Relaxed structures: CoPt2Ni

A uniaxial stress strained CoPt2Ni along [100]. Positive strain is tensile. Indices refer to the conventional cell of the ordered crystal (Cm). The atoms and the rest of the lattice relaxed, so that the only stress is the imposed one.

CoPt2Ni (Cm), -0.5% uniaxial strain along [100], spin-polarized, relaxed in PBEsol (GPAW):
{"group": "Cm", "cell": {"a": 8.748, "b": 2.67, "c": 4.514, "beta": 101.16}, "sites": [["Co", "2a", 0.4952, 0.5, 0.0038], ["Ni", "2a", 0.2553, 0, 0.7472], ["Pt", "2a", 0.0042, 0.5, 0.5202], ["Pt", "2a", 0.2453, 0.5, 0.2288]]}

CoPt2Ni (Cm), -1% uniaxial strain along [100], spin-polarized, relaxed in PBEsol (GPAW):
{"group": "Cm", "cell": {"a": 8.704, "b": 2.672, "c": 4.523, "beta": 100.95}, "sites": [["Co", "2a", 0.4956, 0.5, 0.0031], ["Ni", "2a", 0.2549, 0, 0.748], ["Pt", "2a", 0.004, 0.5, 0.5201], ["Pt", "2a", 0.2455, 0.5, 0.2289]]}

CoPt2Ni (Cm), -1.5% uniaxial strain along [100], spin-polarized, relaxed in PBEsol (GPAW):
{"group": "Cm", "cell": {"a": 8.66, "b": 2.673, "c": 4.532, "beta": 100.76}, "sites": [["Co", "2a", 0.004, 0, 0.9977], ["Ni", "2a", 0.2455, 0.5, 0.2513], ["Pt", "2a", 0.2543, 0, 0.7711], ["Pt", "2a", 0.4962, 0, 0.48]]}

CoPt2Ni (Cm), -1.5% uniaxial strain along [100], other dimensions held, spin-polarized, relaxed in PBEsol (GPAW):
{"group": "Cm", "cell": {"a": 8.66, "b": 2.668, "c": 4.503, "beta": 101.23}, "sites": [["Co", "2a", 0.4951, 0.5, 0.0031], ["Ni", "2a", 0.2553, 0, 0.7479], ["Pt", "2a", 0.0043, 0.5, 0.5205], ["Pt", "2a", 0.2453, 0.5, 0.2285]]}
